Relaxed structures: Ru4IrCo5

The amount of Cu in Ru4IrCo5 was varied, by putting it in place of one Co atom (site 1 of 5) in cells of 40 and 10 atoms. In each cell the atoms and the lattice relaxed.

Ru4IrCo5 (P3m1), spin-polarized, relaxed in BEEF-vdW (VASP):
{"group": "P3m1", "cell": {"a": 2.67, "c": 20.69}, "sites": [["Co", "1b", "1/3", "2/3", 0.2619], ["Co", "1b", "1/3", "2/3", 0.4496], ["Co", "1b", "1/3", "2/3", 0.6376], ["Co", "1c", "2/3", "1/3", 0.3555], ["Co", "1c", "2/3", "1/3", 0.5436], ["Ir", "1b", "1/3", "2/3", 0.844], ["Ru", "1b", "1/3", "2/3", 0.057], ["Ru", "1c", "2/3", "1/3", 0.161], ["Ru", "1c", "2/3", "1/3", 0.737], ["Ru", "1c", "2/3", "1/3", 0.9527]]}

Cu substituting for Co (site 1 of 5) in Ru4IrCo5 (P3m1), 5% Cu, spin-polarized, relaxed in PBEsol (our DFT code):
{"group": "P3m1", "cell": {"a": 5.26, "c": 20.361}, "sites": [["Co", "1a", 0, 0, 0.4504], ["Co", "1a", 0, 0, 0.6373], ["Co", "1c", "2/3", "1/3", 0.3558], ["Co", "1c", "2/3", "1/3", 0.5439], ["Co", "3d", 0.0009, 0.5005, 0.4497], ["Co", "3d", 0.0056, 0.5028, 0.2627], ["Co", "3d", 0.1669, 0.3338, 0.5438], ["Co", "3d", 0.1673, 0.3345, 0.3572], ["Co", "3d", 0.5001, 0.0003, 0.637], ["Cu", "1a", 0, 0, 0.2629], ["Ir", "1a", 0, 0, 0.8438], ["Ir", "3d", 0.5, 0.0001, 0.8433], ["Ru", "1a", 0, 0, 0.0572], ["Ru", "1c", "2/3", "1/3", 0.1624], ["Ru", "1c", "2/3", "1/3", 0.7357], ["Ru", "1c", "2/3", "1/3", 0.9527], ["Ru", "3d", 0.1667, 0.3335, 0.9523], ["Ru", "3d", 0.1668, 0.3335, 0.7356], ["Ru", "3d", 0.1669, 0.3337, 0.1605], ["Ru", "3d", 0.5004, 0.0008, 0.0572]]}

Cu substituting for Co (site 1 of 5) in Ru4IrCo5 (P3m1), 20% Cu, spin-polarized, relaxed in PBEsol (our DFT code):
10
Lattice="2.6336 0 0 -1.3168 2.2808 0 0 0 20.4681" pbc="T T T"
Ru 0 1.521 1.128
Ru 1.317 0.76 3.215
Cu 0 1.521 5.379
Co 1.317 0.76 7.382
Co 0 1.521 9.239
Co 1.317 0.76 11.164
Co 0 1.521 13.056
Ru 1.317 0.76 15.062
Ir 0 1.521 17.247
Ru 1.317 0.76 19.469

Cu substituting for Co (site 1 of 5) in Ru4IrCo5 (P3m1), 20% Cu, spin-polarized, relaxed in BEEF-vdW (VASP):
10
Lattice="2.6758 0 0 -1.3379 2.3173 0 0 0 20.8654" pbc="T T T"
Ru 0 1.545 1.131
Ru 1.338 0.772 3.246
Cu 0 1.545 5.466
Co 1.338 0.772 7.533
Co 0 1.545 9.425
Co 1.338 0.772 11.393
Co 0 1.545 13.324
Ru 1.338 0.772 15.377
Ir 0 1.545 17.59
Ru 1.338 0.772 19.842
